Relaxed structures: La2Pd4InAl3

One point defect at a time was put into La2Pd4InAl3: Pd vacancy (site 2 of 3); Al-on-La antisite. The perfect cell has 30 atoms. Its lattice was held, and the atoms relaxed.

A neutral Pd vacancy (site 2 of 3) in La2Pd4InAl3 (C222), 30-atom cell, relaxed in r2SCAN:
{"group": "C222", "cell": {"a": 6.523, "b": 18.589, "c": 10.129}, "sites": [["Al", "2c", 0, 0.5, 0.5], ["Al", "4h", 0, 0.1654, 0.5], ["Al", "4k", 0.25, 0.25, 0.881], ["Al", "8l", 0.222, 0.0788, 0.0974], ["In", "2d", 0, 0, 0.5], ["In", "4h", 0, 0.3368, 0.5], ["La", "4k", 0.25, 0.25, 0.2407], ["La", "8l", 0.2408, 0.4175, 0.7577], ["Pd", "2b", 0, 0.5, 0], ["Pd", "4g", 0, 0.175, 0], ["Pd", "4g", 0, 0.3382, 0], ["Pd", "4k", 0.25, 0.25, 0.6374], ["Pd", "8l", 0.245, 0.0819, 0.3476]]}

A neutral Pd vacancy (site 2 of 3) in La2Pd4InAl3 (C222), 30-atom cell, relaxed in PBEsol:
{"group": "C222", "cell": {"a": 6.473, "b": 18.367, "c": 10.078}, "sites": [["Al", "2c", 0, 0.5, 0.5], ["Al", "4h", 0, 0.1652, 0.5], ["Al", "4k", 0.25, 0.25, 0.8787], ["Al", "8l", 0.2131, 0.0767, 0.0953], ["In", "2d", 0, 0, 0.5], ["In", "4h", 0, 0.3372, 0.5], ["La", "4k", 0.25, 0.25, 0.2393], ["La", "8l", 0.2374, 0.4173, 0.7576], ["Pd", "2b", 0, 0.5, 0], ["Pd", "4g", 0, 0.1764, 0], ["Pd", "4g", 0, 0.3394, 0], ["Pd", "4k", 0.25, 0.25, 0.636], ["Pd", "8l", 0.245, 0.0818, 0.3463]]}

A neutral Al-on-La antisite in La2Pd4InAl3 (C222), 30-atom cell, relaxed in r2SCAN:
30
Lattice="-4.6128 -4.6128 0 -8.8786 4.2658 0 0 0 -10.1295" pbc="T T T"
Pd -6.839 -2.132 -10.096
Pd -4.758 -0.12 -10.051
Pd -2.297 -2.213 -10.021
Pd -9.05 -0.096 -9.971
Pd -0.078 -0.027 -9.965
Pd -6.796 2.083 -9.954
Al -2.443 0.178 -9.176
Al -11.29 -0.26 -8.884
Al -6.918 -0.03 -8.615
Al -9.016 2.077 -8.427
La -4.564 -2.213 -7.688
La -9.12 -2.435 -7.629
Pd -1.335 -0.454 -7.084
Pd -11.302 -0.253 -6.39
Pd -6.709 -0.367 -6.182
In -6.838 -2.912 -5.269
In -2.268 -2.143 -5.145
Al -9.07 -0.24 -5.048
In -6.692 2.056 -5.031
Al -8.806 4.208 -4.957
Al -4.513 -0.094 -4.915
Pd -4.608 -2.364 -3.709
Pd -8.982 -2.472 -3.573
Pd -8.953 1.975 -3.629
La -6.842 -0.269 -2.451
La -11.25 -0.234 -2.379
La -2.273 -0.061 -2.37
Al -8.937 2.067 -1.192
Al -4.573 -2.397 -1.144
Al -4.53 2.173 -1.042

A neutral Al-on-La antisite in La2Pd4InAl3 (C222), 30-atom cell, relaxed in PBEsol:
30
Lattice="-4.5774 -4.5774 0 -8.7823 4.205 0 0 0 -10.0783" pbc="T T T"
Pd -6.773 -2.135 -10.055
Pd -8.966 -0.142 -9.959
Pd -4.706 -0.133 -10.011
Pd -2.245 -2.175 -9.942
Pd -0.117 -0.047 -9.884
Pd -6.692 2.048 -9.93
Al -2.448 0.194 -9.053
Al -11.201 -0.269 -8.851
Al -6.837 -0.066 -8.585
Al -8.843 1.955 -8.316
La -4.512 -2.187 -7.653
La -9.076 -2.396 -7.588
Pd -1.184 -0.438 -7.053
Pd -11.271 -0.267 -6.371
Pd -6.681 -0.379 -6.158
In -6.772 -2.921 -5.278
In -2.262 -2.091 -5.142
Al -9.024 -0.22 -5.058
In -6.649 2.024 -5.005
Al -4.488 -0.097 -4.905
Al -8.719 4.157 -4.854
Pd -4.571 -2.34 -3.676
Pd -8.887 -2.442 -3.603
Pd -8.889 1.926 -3.594
La -6.769 -0.303 -2.462
La -11.127 -0.253 -2.362
La -2.264 -0.065 -2.329
Al -8.825 2.032 -1.182
Al -4.513 -2.405 -1.124
Al -4.47 2.128 -1.085
